Na2Cu2WO6 (C2/m)

Na2Cu2WO6 was derived from Na2Cu2TeO6 (C2/m) by replacing Te by W.

We optimised the atoms and lattice with plane-wave PBEsol, keeping the symmetry. We then ran the hybrid HSE06 on the result. For comparison we relaxed it with the machine-learned potential PET-OMat-S.

Computing times, on virtual CPUs of a shared Intel Xeon (Granite Rapids) server
Method | k-points | Work | Runs | Total CPU time
PBEsol | 6×6×5 | 3 cells of 11 atoms, relaxed | 38 | 84 min
r2SCAN+rVV10 | 6×6×5 | 3 cells of 11 atoms, fixed geometry | 20 | 37 min
HSE06 | 3×3×3 | 3 cells of 11 atoms, fixed geometry | 3 | 23 min
PET-OMat-S | n/a | 3 cells of 11 atoms, relaxed, some with phonons and elastic constants | 188 | 1.1 min
This crystal was computed as one of a series. A total includes any relaxation, mostly from another method's geometry, and further runs for band edges, spin states, other properties or references, whose cells and meshes can differ.

Spin-orbit coupling is left out of the properties listed below, though the crystal holds W. Bulk Na2Cu2WO6 was computed with one antiparallel order, which can lower its symmetry. At its relaxed geometry under PBEsol, the parallel order ends within 15 meV per magnetic atom, so the true order is left open.

The crystal is monoclinic (C2/m). Its primitive cell in POSCAR format:
Na2Cu2WO6
1.0
-1.2364 -4.2453 -2.6474
-1.2364 4.2453 -2.6474
6.0292 0 0.0427
O Na Cu W
6 2 2 1
Direct
0.7545 0.7545 0.6516
0.0242 0.3492 0.721
0.2455 0.2455 0.3484
0.3493 0.0241 0.7209
0.9759 0.6507 0.2791
0.6508 0.9758 0.279
0.8173 0.1827 0
0.1826 0.8174 0
0.3344 0.6656 0.5
0.6656 0.3344 0.5
0 0 0.5

Na has 6 O at 2.29 to 2.51 Å; Cu has 4 O at 1.96 Å; W has 6 O at 1.90 to 2.01 Å.

Property | Method and value
Band gap (eV) | PBEsol gives 0.67, HSE06 gives 3.60
Formation energy (eV/atom) | PBEsol gives −1.469
Volume per atom (Å³) | PBEsol gives 12.28, PET-OMat-S gives 12.89
Bulk modulus (GPa) | PET-OMat-S gives 65

In PBEsol the gap is indirect; the valence edge is mainly O p and Cu d; the conduction edge is mainly Cu d and O p.

At 0 K, PET-OMat-S finds no imaginary vibration in a supercell of 44 atoms.